Relaxed structures: TiTe

Sheets with different numbers of (001) layers were taken from layered TiTe, stacked as in the bulk. Each sheet stands free in vacuum, and its atoms and in-plane lattice relaxed.

TiTe (P4/nmm), relaxed in rVV10:
{"group": "P4/nmm", "origin": 2, "cell": {"a": 3.594, "c": 7.275}, "sites": [["Te", "2c", 0.25, 0.25, 0.2863], ["Ti", "2c", 0.25, 0.25, 0.8918]]}

A sheet of TiTe (P4/nmm), 1 layer, relaxed in r2SCAN+D3(BJ):
4
Lattice="3.5512 0 0 0 3.5512 0 0 0 17.1738" pbc="T T F"
Te 1.776 0 6.527
Ti 0 1.776 7.807
Ti 1.776 0 9.366
Te 0 1.776 10.647

A sheet of TiTe (P4/nmm), 1 layer, relaxed in rVV10:
4
Lattice="3.5856 0 0 0 3.5856 0 0 0 17.1738" pbc="T T F"
Te 1.793 0 6.49
Ti 0 1.793 7.813
Ti 1.793 0 9.361
Te 0 1.793 10.684

A sheet of TiTe (P4/nmm), 2 layers, relaxed in r2SCAN+D3(BJ):
8
Lattice="3.5546 0 0 0 3.5546 0 0 0 24.4595" pbc="T T F"
Te 1.777 0 6.614
Ti 0 1.777 7.88
Ti 1.777 0 9.459
Te 0 1.777 10.706
Te 1.777 0 13.754
Ti 0 1.777 15
Ti 1.777 0 16.579
Te 0 1.777 17.845

A sheet of TiTe (P4/nmm), 2 layers, relaxed in rVV10:
8
Lattice="3.587 0 0 0 3.587 0 0 0 24.4595" pbc="T T F"
Te 1.793 0 6.454
Ti 0 1.793 7.775
Ti 1.793 0 9.33
Te 0 1.793 10.642
Te 1.793 0 13.817
Ti 0 1.793 15.129
Ti 1.793 0 16.685
Te 0 1.793 18.006

A sheet of TiTe (P4/nmm), 3 layers, relaxed in r2SCAN+D3(BJ):
12
Lattice="3.5586 0 0 0 3.5586 0 0 0 31.7452" pbc="T T F"
Te 1.779 0 6.759
Ti 0 1.779 8.02
Ti 1.779 0 9.603
Te 0 1.779 10.843
Te 1.779 0 13.847
Ti 0 1.779 15.068
Ti 1.779 0 16.677
Te 0 1.779 17.898
Te 1.779 0 20.903
Ti 0 1.779 22.142
Ti 1.779 0 23.725
Te 0 1.779 24.986

A sheet of TiTe (P4/nmm), 3 layers, relaxed in rVV10:
12
Lattice="3.5888 0 0 0 3.5888 0 0 0 31.7452" pbc="T T F"
Te 1.794 0 6.444
Ti 0 1.794 7.764
Ti 1.794 0 9.321
Te 0 1.794 10.63
Te 1.794 0 13.784
Ti 0 1.794 15.089
Ti 1.794 0 16.656
Te 0 1.794 17.961
Te 1.794 0 21.115
Ti 0 1.794 22.425
Ti 1.794 0 23.981
Te 0 1.794 25.301

A sheet of TiTe (P4/nmm), 4 layers, relaxed in r2SCAN+D3(BJ):
16
Lattice="3.5592 0 0 0 3.5592 0 0 0 39.0309" pbc="T T F"
Te 1.78 0 6.891
Ti 0 1.78 8.153
Ti 1.78 0 9.735
Te 0 1.78 10.975
Te 1.78 0 13.98
Ti 0 1.78 15.201
Ti 1.78 0 16.81
Te 0 1.78 18.03
Te 1.78 0 21.001
Ti 0 1.78 22.221
Ti 1.78 0 23.83
Te 0 1.78 25.051
Te 1.78 0 28.056
Ti 0 1.78 29.296
Ti 1.78 0 30.878
Te 0 1.78 32.14

A sheet of TiTe (P4/nmm), 4 layers, relaxed in rVV10:
16
Lattice="3.59 0 0 0 3.59 0 0 0 39.0309" pbc="T T F"
Te 1.795 0 6.443
Ti 0 1.795 7.762
Ti 1.795 0 9.32
Te 0 1.795 10.628
Te 1.795 0 13.777
Ti 0 1.795 15.081
Ti 1.795 0 16.65
Te 0 1.795 17.952
Te 1.795 0 21.079
Ti 0 1.795 22.381
Ti 1.795 0 23.95
Te 0 1.795 25.254
Te 1.795 0 28.403
Ti 0 1.795 29.711
Ti 1.795 0 31.269
Te 0 1.795 32.588
